Relaxed structures: In2Te3

In In2Te3, one Te atom in 21 (6-fold site) was replaced by Se, Sb or I. All runs used one cell of 35 atoms, in which the atoms and the lattice relaxed.

In2Te3 (R-3m), relaxed in rVV10:
{"group": "R-3m", "cell": {"a": 4.389, "c": 28.905}, "sites": [["In", "6c", 0, 0, 0.4013], ["Te", "3a", 0, 0, 0], ["Te", "6c", 0, 0, 0.2122]]}

Se substituting for Te (6-fold site) in In2Te3 (R-3m), 1 in 21, relaxed in r2SCAN+D3(BJ):
{"group": "R-3", "cell": {"a": 11.248, "c": 29.354}, "sites": [["In", "6c", 0, 0, 0.4029], ["In", "18f", 0.0463, 0.2329, 0.0631], ["In", "18f", 0.048, 0.2392, 0.2659], ["Se", "3a", 0, 0, 0], ["Te", "6c", 0, 0, 0.2158], ["Te", "18f", 0.0441, 0.2403, 0.4505], ["Te", "18f", 0.0469, 0.235, 0.8841], ["Te", "18f", 0.0508, 0.2388, 0.6664]]}

Se substituting for Te (6-fold site) in In2Te3 (R-3m), 1 in 21, relaxed in rVV10:
{"group": "R-3", "cell": {"a": 11.567, "c": 28.932}, "sites": [["In", "6c", 0, 0, 0.4038], ["In", "18f", 0.0461, 0.2323, 0.0648], ["In", "18f", 0.049, 0.2397, 0.2647], ["Se", "3a", 0, 0, 0], ["Te", "6c", 0, 0, 0.2121], ["Te", "18f", 0.0438, 0.2394, 0.4542], ["Te", "18f", 0.0469, 0.2359, 0.8802], ["Te", "18f", 0.05, 0.2388, 0.6665]]}

Se substituting for Te (6-fold site) in In2Te3 (R-3m), 1 in 21, relaxed in HSE06+D3(BJ):
{"group": "R-3", "cell": {"a": 11.097, "c": 28.248}, "sites": [["In", "6c", 0, 0, 0.4038], ["In", "18f", 0.0463, 0.8137, 0.0644], ["In", "18f", 0.0494, 0.8098, 0.2648], ["Se", "3a", 0, 0, 0], ["Te", "6c", 0, 0, 0.2127], ["Te", "18f", 0.0431, 0.8034, 0.4536], ["Te", "18f", 0.0472, 0.8112, 0.8811], ["Te", "18f", 0.0499, 0.8119, 0.6665]]}

Sb substituting for Te (6-fold site) in In2Te3 (R-3m), 1 in 21, relaxed in r2SCAN+D3(BJ):
{"group": "R-3", "cell": {"a": 11.318, "c": 28.845}, "sites": [["In", "6c", 0, 0, 0.4004], ["In", "18f", 0.0462, 0.8122, 0.0658], ["In", "18f", 0.0507, 0.8104, 0.266], ["Sb", "3a", 0, 0, 0], ["Te", "6c", 0, 0, 0.2151], ["Te", "18f", 0.0421, 0.8078, 0.6666], ["Te", "18f", 0.0425, 0.8052, 0.4518], ["Te", "18f", 0.048, 0.8085, 0.8811]]}

Sb substituting for Te (6-fold site) in In2Te3 (R-3m), 1 in 21, relaxed in rVV10:
{"group": "R-3", "cell": {"a": 11.625, "c": 28.732}, "sites": [["In", "6c", 0, 0, 0.4015], ["In", "18f", 0.0467, 0.2347, 0.0667], ["In", "18f", 0.0501, 0.2397, 0.265], ["Sb", "3a", 0, 0, 0], ["Te", "6c", 0, 0, 0.2121], ["Te", "18f", 0.0427, 0.2342, 0.6667], ["Te", "18f", 0.043, 0.2376, 0.4546], ["Te", "18f", 0.0483, 0.2395, 0.8783]]}

Sb substituting for Te (6-fold site) in In2Te3 (R-3m), 1 in 21, relaxed in HSE06+D3(BJ):
{"group": "R-3", "cell": {"a": 11.153, "c": 27.938}, "sites": [["In", "6c", 0, 0, 0.4015], ["In", "18f", 0.0464, 0.8124, 0.0666], ["In", "18f", 0.0499, 0.81, 0.2651], ["Sb", "3a", 0, 0, 0], ["Te", "6c", 0, 0, 0.2126], ["Te", "18f", 0.0427, 0.8084, 0.6666], ["Te", "18f", 0.0428, 0.8051, 0.4542], ["Te", "18f", 0.0481, 0.8089, 0.8786]]}

I substituting for Te (6-fold site) in In2Te3 (R-3m), 1 in 21, relaxed in r2SCAN+D3(BJ) (doubtful: the cells may differ in a second way, such as a distortion that only some of them made, so their differences needn't come from the stated change):
{"group": "R-3", "cell": {"a": 11.394, "c": 30.739}, "sites": [["I", "3a", 0, 0, 0], ["In", "6c", 0, 0, 0.3916], ["In", "18f", 0.0305, 0.804, 0.2617], ["In", "18f", 0.045, 0.7966, 0.0659], ["Te", "6c", 0, 0, 0.2141], ["Te", "18f", 0.0409, 0.8151, 0.8859], ["Te", "18f", 0.0619, 0.8229, 0.4443], ["Te", "18f", 0.0877, 0.5787, 0.3355]]}

I substituting for Te (6-fold site) in In2Te3 (R-3m), 1 in 21, relaxed in rVV10:
{"group": "R-3", "cell": {"a": 11.606, "c": 29.447}, "sites": [["I", "3a", 0, 0, 0], ["In", "6c", 0, 0, 0.4002], ["In", "18f", 0.0411, 0.8059, 0.2663], ["In", "18f", 0.052, 0.8022, 0.0707], ["Te", "6c", 0, 0, 0.2146], ["Te", "18f", 0.0486, 0.8131, 0.8805], ["Te", "18f", 0.0537, 0.8109, 0.6661], ["Te", "18f", 0.058, 0.8181, 0.4538]]}

I substituting for Te (6-fold site) in In2Te3 (R-3m), 1 in 21, relaxed in HSE06+D3(BJ):
{"group": "R-3", "cell": {"a": 11.132, "c": 28.973}, "sites": [["I", "3a", 0, 0, 0], ["In", "6c", 0, 0, 0.3993], ["In", "18f", 0.04, 0.2336, 0.2669], ["In", "18f", 0.0526, 0.25, 0.0702], ["Te", "6c", 0, 0, 0.2155], ["Te", "18f", 0.0492, 0.2358, 0.8819], ["Te", "18f", 0.0567, 0.2428, 0.666], ["Te", "18f", 0.0594, 0.2403, 0.4522]]}
